Relaxed structures: SrAl2HfO6

In SrAl2HfO6, every Hf atom was replaced by Ti, Sn or Pb. Each began in the structure of SrAl2HfO6, and the atoms and the lattice relaxed within its symmetry.

SrAl2TiO6 (P4/mmm), held on the lattice of SrAl2HfO6, relaxed in PBEsol (VASP):
{"group": "P4/mmm", "cell": {"a": 3.671, "c": 7.358}, "sites": [["Al", "2g", 0, 0, 0.2437], ["O", "1a", 0, 0, 0], ["O", "1b", 0, 0, 0.5], ["O", "4i", 0, 0.5, 0.2147], ["Sr", "1d", 0.5, 0.5, 0.5], ["Ti", "1c", 0.5, 0.5, 0]]}
